Relaxed structures: AgAlS2

In AgAlS2, every S atom was replaced by O, Se or Te. Each began in the structure of AgAlS2, and the atoms and the lattice relaxed within its symmetry.

AgAlSe2 (I-42d), held on the lattice of AgAlS2, relaxed in r2SCAN (VASP):
{"group": "I-42d", "cell": {"a": 5.723, "c": 10.34}, "sites": [["Ag", "4a", 0, 0, 0], ["Al", "4b", 0, 0, 0.5], ["Se", "8d", 0.2183, 0.75, 0.625]]}

AgAlSe2 (I-42d), held on the lattice of AgAlS2, relaxed in PBEsol (Quantum ESPRESSO):
{"group": "I-42d", "cell": {"a": 5.627, "c": 10.443}, "sites": [["Ag", "4a", 0, 0, 0], ["Al", "4b", 0, 0, 0.5], ["Se", "8d", 0.2235, 0.75, 0.625]]}
